Relaxed structures: PbBiVO5

Hydrostatic pressure was applied to PbBiVO5. The atoms and the lattice relaxed at each pressure.

PbBiVO5 (P-1), at 2.5 GPa, relaxed in PBEsol (doubtful):
{"group": "P-1", "cell": {"a": 5.546, "b": 7.008, "c": 7.12, "alpha": 108.27, "beta": 112.26, "gamma": 95.47}, "sites": [["Bi", "2i", 0.4368, 0.7414, 0.9738], ["O", "2i", 0.0576, 0.3938, 0.1721], ["O", "2i", 0.1213, 0.2506, 0.7045], ["O", "2i", 0.2582, 0.0035, 0.9861], ["O", "2i", 0.3195, 0.6847, 0.6064], ["O", "2i", 0.3744, 0.7991, 0.2887], ["Pb", "2i", 0.1815, 0.1221, 0.3184], ["V", "2i", 0.1524, 0.6514, 0.3366]]}

PbBiVO5 (P-1), at 2.5 GPa, relaxed in r2SCAN:
{"group": "P-1", "cell": {"a": 5.574, "b": 7.025, "c": 7.149, "alpha": 108.73, "beta": 111.85, "gamma": 95.39}, "sites": [["Bi", "2i", 0.4364, 0.7419, 0.9707], ["O", "2i", 0.0563, 0.3943, 0.1724], ["O", "2i", 0.1125, 0.2447, 0.7038], ["O", "2i", 0.2601, 0.0023, 0.987], ["O", "2i", 0.3158, 0.6868, 0.6049], ["O", "2i", 0.3771, 0.7961, 0.2865], ["Pb", "2i", 0.1764, 0.1208, 0.3176], ["V", "2i", 0.1548, 0.6525, 0.336]]}

PbBiVO5 (P-1), at 5 GPa, relaxed in PBEsol:
{"group": "P-1", "cell": {"a": 5.44, "b": 6.865, "c": 7.091, "alpha": 111.65, "beta": 112.27, "gamma": 91.46}, "sites": [["Bi", "2i", 0.472, 0.7379, 0.972], ["O", "2i", 0.0679, 0.3889, 0.1497], ["O", "2i", 0.1144, 0.2226, 0.7135], ["O", "2i", 0.261, 0.0016, 0.9963], ["O", "2i", 0.2982, 0.6788, 0.5919], ["O", "2i", 0.3923, 0.7926, 0.2876], ["Pb", "2i", 0.1677, 0.131, 0.325], ["V", "2i", 0.157, 0.6525, 0.3219]]}

PbBiVO5 (P-1), at 7.5 GPa, relaxed in PBEsol:
{"group": "P-1", "cell": {"a": 5.406, "b": 6.78, "c": 7.069, "alpha": 113.14, "beta": 112.48, "gamma": 90.01}, "sites": [["Bi", "2i", 0.4852, 0.7351, 0.9705], ["O", "2i", 0.0688, 0.3858, 0.1378], ["O", "2i", 0.1102, 0.2094, 0.7108], ["O", "2i", 0.2625, 0, 0], ["O", "2i", 0.293, 0.6721, 0.586], ["O", "2i", 0.3993, 0.7906, 0.2892], ["Pb", "2i", 0.1644, 0.1389, 0.3288], ["V", "2i", 0.1586, 0.6538, 0.3173]]}

PbBiVO5 (P-1), at 7.5 GPa, relaxed in r2SCAN:
{"group": "P-1", "cell": {"a": 5.435, "b": 6.825, "c": 7.101, "alpha": 113.04, "beta": 112.5, "gamma": 90.0}, "sites": [["Bi", "2i", 0.4859, 0.7378, 0.9719], ["O", "2i", 0.0715, 0.3891, 0.1431], ["O", "2i", 0.1098, 0.2104, 0.7131], ["O", "2i", 0.2638, 0, 0], ["O", "2i", 0.2936, 0.6779, 0.5874], ["O", "2i", 0.3967, 0.7895, 0.2869], ["Pb", "2i", 0.1636, 0.138, 0.3273], ["V", "2i", 0.1592, 0.6554, 0.3185]]}

PbBiVO5 (P-1), at 10 GPa, relaxed in PBEsol:
{"group": "P-1", "cell": {"a": 5.381, "b": 6.712, "c": 7.037, "alpha": 113.97, "beta": 112.47, "gamma": 90.0}, "sites": [["Bi", "2i", 0.4842, 0.7325, 0.9686], ["O", "2i", 0.0642, 0.383, 0.1286], ["O", "2i", 0.1111, 0.2048, 0.7092], ["O", "2i", 0.2623, 0.0001, 0.0001], ["O", "2i", 0.2905, 0.6679, 0.581], ["O", "2i", 0.402, 0.7949, 0.2907], ["Pb", "2i", 0.1659, 0.1462, 0.3319], ["V", "2i", 0.1566, 0.6555, 0.3133]]}
